Relaxed structures: CdIn2GeO6

In CdIn2GeO6, every Ge atom was replaced by Si, Sn or Hf. Each began in the structure of CdIn2GeO6, and the atoms and the lattice relaxed within its symmetry.

CdIn2GeO6 (P-6m2), unstable to distortion according to a learned potential, relaxed in r2SCAN:
{"group": "P-6m2", "cell": {"a": 3.482, "c": 12.426}, "sites": [["Cd", "1d", "1/3", "2/3", 0.5], ["Ge", "1a", 0, 0, 0], ["In", "2i", "2/3", "1/3", 0.2441], ["O", "1e", "2/3", "1/3", 0], ["O", "1f", "2/3", "1/3", 0.5], ["O", "2g", 0, 0, 0.1427], ["O", "2h", "1/3", "2/3", 0.2999]]}

CdIn2GeO6 (P-6m2), unstable to distortion according to a learned potential, relaxed in PBEsol:
{"group": "P-6m2", "cell": {"a": 3.478, "c": 12.441}, "sites": [["Cd", "1d", "1/3", "2/3", 0.5], ["Ge", "1a", 0, 0, 0], ["In", "2i", "2/3", "1/3", 0.2442], ["O", "1e", "2/3", "1/3", 0], ["O", "1f", "2/3", "1/3", 0.5], ["O", "2g", 0, 0, 0.1437], ["O", "2h", "1/3", "2/3", 0.3014]]}

CdIn2GeO6 (P-6m2), unstable to distortion according to a learned potential, relaxed in r2SCAN+D3(BJ):
{"group": "P-6m2", "cell": {"a": 3.477, "c": 12.337}, "sites": [["Cd", "1d", "1/3", "2/3", 0.5], ["Ge", "1a", 0, 0, 0], ["In", "2i", "2/3", "1/3", 0.2451], ["O", "1e", "2/3", "1/3", 0], ["O", "1f", "2/3", "1/3", 0.5], ["O", "2g", 0, 0, 0.1435], ["O", "2h", "1/3", "2/3", 0.3008]]}

CdIn2SiO6 (P-6m2), unstable to distortion according to a learned potential, relaxed in r2SCAN:
{"group": "P-6m2", "cell": {"a": 3.458, "c": 12.234}, "sites": [["Cd", "1d", "1/3", "2/3", 0.5], ["In", "2i", "2/3", "1/3", 0.2388], ["O", "1e", "2/3", "1/3", 0], ["O", "1f", "2/3", "1/3", 0.5], ["O", "2g", 0, 0, 0.1334], ["O", "2h", "1/3", "2/3", 0.2942], ["Si", "1a", 0, 0, 0]]}

CdIn2SiO6 (P-6m2), unstable to distortion according to a learned potential, relaxed in PBEsol:
{"group": "P-6m2", "cell": {"a": 3.448, "c": 12.3}, "sites": [["Cd", "1d", "1/3", "2/3", 0.5], ["In", "2i", "2/3", "1/3", 0.2381], ["O", "1e", "2/3", "1/3", 0], ["O", "1f", "2/3", "1/3", 0.5], ["O", "2g", 0, 0, 0.1339], ["O", "2h", "1/3", "2/3", 0.2958], ["Si", "1a", 0, 0, 0]]}

CdIn2SiO6 (P-6m2), unstable to distortion according to a learned potential, relaxed in r2SCAN+D3(BJ):
{"group": "P-6m2", "cell": {"a": 3.453, "c": 12.137}, "sites": [["Cd", "1d", "1/3", "2/3", 0.5], ["In", "2i", "2/3", "1/3", 0.24], ["O", "1e", "2/3", "1/3", 0], ["O", "1f", "2/3", "1/3", 0.5], ["O", "2g", 0, 0, 0.1343], ["O", "2h", "1/3", "2/3", 0.2954], ["Si", "1a", 0, 0, 0]]}

CdIn2SnO6 (P-6m2), unstable to distortion according to a learned potential, relaxed in r2SCAN:
{"group": "P-6m2", "cell": {"a": 3.557, "c": 12.555}, "sites": [["Cd", "1d", "1/3", "2/3", 0.5], ["In", "2i", "2/3", "1/3", 0.2567], ["O", "1e", "2/3", "1/3", 0], ["O", "1f", "2/3", "1/3", 0.5], ["O", "2g", 0, 0, 0.1573], ["O", "2h", "1/3", "2/3", 0.308], ["Sn", "1a", 0, 0, 0]]}

CdIn2SnO6 (P-6m2), unstable to distortion according to a learned potential, relaxed in PBEsol:
{"group": "P-6m2", "cell": {"a": 3.557, "c": 12.532}, "sites": [["Cd", "1d", "1/3", "2/3", 0.5], ["In", "2i", "2/3", "1/3", 0.2566], ["O", "1e", "2/3", "1/3", 0], ["O", "1f", "2/3", "1/3", 0.5], ["O", "2g", 0, 0, 0.1584], ["O", "2h", "1/3", "2/3", 0.3094], ["Sn", "1a", 0, 0, 0]]}

CdIn2SnO6 (P-6m2), unstable to distortion according to a learned potential, relaxed in r2SCAN+D3(BJ):
{"group": "P-6m2", "cell": {"a": 3.551, "c": 12.472}, "sites": [["Cd", "1d", "1/3", "2/3", 0.5], ["In", "2i", "2/3", "1/3", 0.2576], ["O", "1e", "2/3", "1/3", 0], ["O", "1f", "2/3", "1/3", 0.5], ["O", "2g", 0, 0, 0.158], ["O", "2h", "1/3", "2/3", 0.3086], ["Sn", "1a", 0, 0, 0]]}

CdIn2HfO6 (P-6m2), unstable to distortion according to a learned potential, relaxed in r2SCAN:
{"group": "P-6m2", "cell": {"a": 3.536, "c": 12.751}, "sites": [["Cd", "1d", "1/3", "2/3", 0.5], ["Hf", "1a", 0, 0, 0], ["In", "2i", "2/3", "1/3", 0.2583], ["O", "1e", "2/3", "1/3", 0], ["O", "1f", "2/3", "1/3", 0.5], ["O", "2g", 0, 0, 0.1575], ["O", "2h", "1/3", "2/3", 0.3093]]}

CdIn2HfO6 (P-6m2), unstable to distortion according to a learned potential, relaxed in r2SCAN+D3(BJ):
{"group": "P-6m2", "cell": {"a": 3.53, "c": 12.667}, "sites": [["Cd", "1d", "1/3", "2/3", 0.5], ["Hf", "1a", 0, 0, 0], ["In", "2i", "2/3", "1/3", 0.2592], ["O", "1e", "2/3", "1/3", 0], ["O", "1f", "2/3", "1/3", 0.5], ["O", "2g", 0, 0, 0.1584], ["O", "2h", "1/3", "2/3", 0.31]]}

CdIn2SiO6 (P-6m2), held on the lattice of CdIn2GeO6, relaxed in r2SCAN:
{"group": "P-6m2", "cell": {"a": 3.482, "c": 12.429}, "sites": [["Cd", "1d", "1/3", "2/3", 0.5], ["In", "2i", "2/3", "1/3", 0.2358], ["O", "1e", "2/3", "1/3", 0], ["O", "1f", "2/3", "1/3", 0.5], ["O", "2g", 0, 0, 0.1315], ["O", "2h", "1/3", "2/3", 0.2906], ["Si", "1a", 0, 0, 0]]}

CdIn2SiO6 (P-6m2), held on the lattice of CdIn2GeO6, relaxed in PBEsol:
{"group": "P-6m2", "cell": {"a": 3.478, "c": 12.442}, "sites": [["Cd", "1d", "1/3", "2/3", 0.5], ["In", "2i", "2/3", "1/3", 0.2357], ["O", "1e", "2/3", "1/3", 0], ["O", "1f", "2/3", "1/3", 0.5], ["O", "2g", 0, 0, 0.1325], ["O", "2h", "1/3", "2/3", 0.2925], ["Si", "1a", 0, 0, 0]]}

CdIn2SiO6 (P-6m2), held on the lattice of CdIn2GeO6, relaxed in r2SCAN+D3(BJ):
{"group": "P-6m2", "cell": {"a": 3.476, "c": 12.339}, "sites": [["Cd", "1d", "1/3", "2/3", 0.5], ["In", "2i", "2/3", "1/3", 0.237], ["O", "1e", "2/3", "1/3", 0], ["O", "1f", "2/3", "1/3", 0.5], ["O", "2g", 0, 0, 0.1324], ["O", "2h", "1/3", "2/3", 0.2921], ["Si", "1a", 0, 0, 0]]}
